Crystal record: RbLiO8Br2 (R3m)

This crystal was built from RbNaO8Cl2 (R3m; itself made from RbO4Cl by substitution) by replacing Cl by Br, then replacing Na by Li.

The geometry is from PBE+D3(BJ) (VASP, 520 eV cutoff) under symmetry constraints. Single-point runs followed with the hybrid HSE06@PBE (GPAW).

Computing times, on virtual CPUs of a shared server
Method | k-points | One run
PBE+D3(BJ) (VASP) | 6×6×6 | not given
HSE06@PBE (GPAW) | 3×3×3 | 5.2 min on 4 CPUs
One run is the wall time to compute the 12-atom cell from scratch, at fixed geometry with those k-points, plus any analysis of its bands, orbitals and charges, which differs between methods.

An atom moved by 1.8 Å as the cell relaxed, so its bonds may not be those that it was built with. A machine-learned potential finds that this structure, once disturbed, distorts and gains at least 29 meV per atom. The formation energy's elemental references include the Br2 molecule.

{"space_group": "R3m (No. 160, hexagonal axes)", "abc_angstrom": [5.994, 5.994, 26.151], "angles": [90, 90, 120], "sites": [["O", "3a", 0, 0, 0.8255], ["O", "9b", 0.516, 0.032, 0.0759], ["O", "3a", 0, 0, 0.3228], ["O", "9b", 0.2929, 0.1465, 0.2358], ["Li", "3a", 0, 0, 0.9007], ["Br", "3a", 0, 0, 0.7615], ["Br", "3a", 0, 0, 0.261], ["Rb", "3a", 0, 0, 0.4932]]}

Method | Band gap (eV) | Formation energy (eV/atom) | Volume per atom (Å³) | Harmonic-mean electron mass (m_e)
PBE+D3(BJ) | 2.45 | −0.368 | 22.60 | 1.029
HSE06@PBE | 4.64 | n/a | n/a | n/a

In PBE+D3(BJ) the gap is direct; the valence edge is mainly O p; the conduction edge is mainly O p and Br s. In Quantum ESPRESSO, PBE+D3(BJ) gives a formation energy of −0.298 eV/atom. Local-orbital LDA in the program SIESTA disagrees on the volume per atom, giving 19.86 Å³.